Tetragonal Cr2MnF12 from first principles

The starting structure is that of MnAs2F12 (I-42d), with As replaced by Cr.

Method
VASP relaxed the atoms and the lattice in PBE+U, with PBE PAW potentials (F, Cr_pv, Mn_pv), a 520 eV cutoff, Gaussian smearing of 0.05 eV, U = 3.7 eV on Cr d, U = 3.9 eV on Mn d and 4×4×4 k-points along the computed cell's own vectors. r2SCAN was run once at that geometry, with no U, from the same starting spins. Its potential for Cr has the 3p shell in the core. The spins are collinear and spin–orbit coupling is left out, so no moment has an orbital part. An atom's moment is the part within a sphere round it, so the atoms' moments needn't add up to the cell's. In a test, such moments on V to Ni lay typically 0.2 to 0.4 μB from measured ordered moments. In a test, a search of spin orders like the one below ended with antiparallel spins for three in four known antiferromagnets, and with parallel ones for seven in eight ferromagnets.

Computing times, on virtual CPUs of a shared server
Method | k-points | Work | Runs | Total CPU time
PBE+U (VASP) | 4×4×4 | 1 cell of 30 atoms, relaxed | 5 | 10 h
r2SCAN (VASP) | 4×4×4 | 1 cell of 30 atoms, fixed geometry | 1 | 4.2 h
A total includes any relaxation, mostly from another method's geometry, and further runs for band edges, spin states, other properties or references, whose cells and meshes can differ.

A machine-learned potential finds that the relaxed structure, once disturbed, distorts and gains about 54 meV per atom or more. The PBE+U formation energy is against the pure elements, each relaxed by the same method but with no U on Cr or Mn. It includes the fitted corrections of Wang et al. (2021) that the Materials Project uses: −0.462 eV for each F, −1.999 eV for each Cr and −1.668 eV for each Mn. In a test on known compounds, such values lay typically 0.05 eV per atom from measured enthalpies, and over 0.18 in one case of ten. It doesn't show whether the crystal is stable against other compounds.

Structure
The crystal is tetragonal (I-42d). Its 30-atom cell in POSCAR format:
Cr2MnF12
1.0
-3.8352 3.8352 7.8764
3.8352 -3.8352 7.8764
3.8352 3.8352 -7.8764
F Cr Mn
24 4 2
Direct
0.3812 0.2489 0.2083
0.0406 0.173 0.7917
0.923 0.2906 0.2917
0.827 0.6188 0.8676
0.7511 0.9594 0.1324
0.7094 0.0011 0.6324
0.1527 0.7711 0.6851
0.2289 0.914 0.3815
0.5324 0.8473 0.6185
0.5973 0.7824 0.1185
0.664 0.4789 0.8815
0.086 0.4676 0.3149
0.2176 0.336 0.8149
0.5211 0.4027 0.1851
0.7964 0.5848 0.318
0.4152 0.7332 0.2115
0.5217 0.2036 0.7885
0.9536 0.7717 0.2885
0.4832 0.6652 0.7115
0.2668 0.4783 0.682
0.2283 0.5168 0.182
0.3348 0.0464 0.818
0.9989 0.6312 0.7083
0.3688 0.077 0.3676
0.2813 0.2813 0
0.7187 0.7187 0
0.4687 0.9687 0.5
0.0313 0.5313 0.5
0.25 0.75 0.5
0.5 0.5 0

Spin moments in μB, in the same order of atoms:
PBE+U: −0.04 −0.04 −0.04 −0.04 −0.04 −0.04 −0.01 −0.01 −0.01 −0.01 −0.01 −0.01 −0.01 −0.01 0.00 0.00 0.00 0.00 0.00 0.00 0.00 0.00 −0.04 −0.04 1.20 1.20 1.20 1.20 4.62 4.62
r2SCAN: −0.04 −0.04 −0.04 −0.04 −0.04 −0.04 0.00 0.00 0.00 0.00 0.00 0.00 0.00 0.00 0.01 0.01 0.01 0.01 0.01 0.01 0.01 0.01 −0.04 −0.04 1.25 1.25 1.25 1.25 4.41 4.41

Results
Net spin moment of the 30-atom cell: PBE+U gives 14.00 μB, r2SCAN gives 13.99 μB
Formation energy: PBE+U gives −2.469 eV/atom
Volume: PBE+U gives 15.45 Å³ per atom

In PBE+U the state given has parallel spins, and a gap at the computed k-points. Its spins started with sizes of 4 μB on Cr and 5 μB on Mn. The crystal was first relaxed from a start with parallel spins, and two other patterns of signs were then tried at that geometry. The first state is the one given. The nearest other had antiparallel spins that don't cancel, with a net moment of 12.00 μB for this cell, and lay 5 meV per atom of Cr or Mn above it. So small a difference leaves the true order open. The relaxation kept the symmetry of the atoms and their starting spins. Any distortions of under 0.02 Å were then averaged out.